Crystal record: SbNbAs2Cl2 (P-6m2)

The starting structure is that of MoS2 (P6_3/mmc), with Mo replaced by equal parts of Sb and Nb and S replaced by equal parts of As and Cl in one ordered arrangement.

How was it computed?
The geometry is from PBE+D3(BJ) (VASP, 520 eV cutoff) under symmetry constraints.

Computing times, on virtual CPUs of a shared server
Method | k-points | One run
PBE+D3(BJ) (VASP) | 13×13×3 | not given
rSCAN (GPAW) | 13×13×3 | 4.7 min on 2 CPUs
One run is the wall time to compute the 6-atom cell from scratch, at fixed geometry with those k-points, plus any analysis of its bands, orbitals and charges, which differs between methods.

A machine-learned potential finds that this structure, once disturbed, distorts and gains at least 202 meV per atom. The density of states is a broadened average over interpolated bands, and can be 20% or more from the value at the Fermi level itself.

Where are the atoms?
The crystal is hexagonal (P-6m2). Its primitive cell in JSON:
{"lattice_angstrom": [[3.2801, 0.0, 0.0], [-1.64, 2.8406, 0.0], [0.0, 0.0, 13.5804]], "species": ["Cl", "Cl", "As", "As", "Nb", "Sb"], "fractional": [[0.3333, 0.6667, 0.1557], [0.3333, 0.6667, 0.8443], [0.6667, 0.3333, 0.3618], [0.6667, 0.3333, 0.6382], [0.3333, 0.6667, 0.5], [0.6667, 0.3333, 0.0]]}

What does the calculation predict?
Property | PBE+D3(BJ)
Formation energy (eV/atom) | −0.228
Volume per atom (Å³) | 21.09
Density of states at E_F (states/eV per atom) | 0.54

It has no band gap in PBE+D3(BJ), and the states at the Fermi level are mainly Nb d and As p.